Relaxed structures: Ga4PAs3

One point defect at a time was put into strained Ga4PAs3: P-on-Ga antisite (next to 4 As); As vacancy (site 1 of 2). The perfect cell has 48 atoms. Its lattice was held, and the atoms relaxed.

Ga4PAs3 (Amm2), under -1.5% of biaxial strain in the (001) plane, relaxed in PBEsol:
{"group": "Amm2", "cell": {"a": 3.905, "b": 7.806, "c": 11.342}, "sites": [["As", "2a", 0, 0, 0.875], ["As", "4e", 0.5, 0.2492, 0.6251], ["Ga", "2b", 0.5, 0, 0.0006], ["Ga", "2b", 0.5, 0, 0.495], ["Ga", "4d", 0, 0.2451, 0.2522], ["P", "2a", 0, 0, 0.3749]]}

A neutral P-on-Ga antisite (next to 4 As) in Ga4PAs3 (Amm2), under -1.5% of biaxial strain in the (001) plane, 48-atom cell, relaxed in PBEsol:
{"group": "C2", "cell": {"a": 17.463, "b": 11.342, "c": 11.043, "beta": 108.46}, "sites": [["As", "4c", 0.0814, 0.0419, 0.1643], ["As", "4c", 0.0823, 0.7911, 0.9154], ["As", "4c", 0.0831, 0.042, 0.6655], ["As", "4c", 0.0834, 0.5413, 0.6667], ["As", "4c", 0.0838, 0.5406, 0.1673], ["As", "4c", 0.0841, 0.2917, 0.4163], ["As", "4c", 0.2484, 0.042, 0.4965], ["As", "4c", 0.2487, 0.543, 0.9979], ["As", "4c", 0.2494, 0.7911, 0.7511], ["Ga", "2a", 0, 0.412, 0], ["Ga", "2b", 0, 0.4158, 0.5], ["Ga", "2b", 0, 0.9111, 0.5], ["Ga", "4c", 0.0032, 0.1707, 0.753], ["Ga", "4c", 0.0035, 0.6672, 0.256], ["Ga", "4c", 0.1646, 0.1702, 0.0772], ["Ga", "4c", 0.165, 0.6684, 0.5806], ["Ga", "4c", 0.1657, 0.9089, 0.3317], ["Ga", "4c", 0.1664, 0.4116, 0.8323], ["Ga", "4c", 0.1671, 0.9201, 0.8342], ["Ga", "4c", 0.1683, 0.6691, 0.0892], ["Ga", "4c", 0.1684, 0.169, 0.5861], ["Ga", "4c", 0.1686, 0.4171, 0.3351], ["P", "2a", 0, 0.9149, 0], ["P", "4c", 0.0833, 0.2931, 0.9162], ["P", "4c", 0.0836, 0.7912, 0.4177], ["P", "4c", 0.2497, 0.2917, 0.7498]]}

A neutral As vacancy (site 1 of 2) in Ga4PAs3 (Amm2), under -1.5% of biaxial strain in the (001) plane, 48-atom cell, relaxed in PBEsol:
{"group": "C2", "cell": {"a": 17.463, "b": 11.342, "c": 11.043, "beta": 108.46}, "sites": [["As", "2b", 0, 0.3748, 0.5], ["As", "4c", 0.0002, 0.1214, 0.7559], ["As", "4c", 0.0009, 0.6268, 0.7522], ["As", "4c", 0.1587, 0.8791, 0.8444], ["As", "4c", 0.1626, 0.1204, 0.0788], ["As", "4c", 0.1646, 0.6274, 0.081], ["As", "4c", 0.166, 0.126, 0.5837], ["As", "4c", 0.167, 0.6267, 0.585], ["As", "4c", 0.1707, 0.3768, 0.3324], ["Ga", "4c", 0.0602, 0.984, 0.9369], ["Ga", "4c", 0.0792, 0.7578, 0.1609], ["Ga", "4c", 0.0825, 0.7555, 0.6659], ["Ga", "4c", 0.0827, 0.9969, 0.4156], ["Ga", "4c", 0.0831, 0.4939, 0.9167], ["Ga", "4c", 0.0837, 0.252, 0.1655], ["Ga", "4c", 0.0847, 0.2509, 0.6731], ["Ga", "4c", 0.0854, 0.5014, 0.4159], ["Ga", "4c", 0.2455, 0.002, 0.7554], ["Ga", "4c", 0.2466, 0.7525, 0.4932], ["Ga", "4c", 0.248, 0.2509, 0.9974], ["Ga", "4c", 0.2488, 0.9969, 0.248], ["P", "2a", 0, 0.3736, 0], ["P", "2b", 0, 0.8759, 0.5], ["P", "4c", 0.1641, 0.8766, 0.3285], ["P", "4c", 0.1671, 0.3749, 0.8337]]}
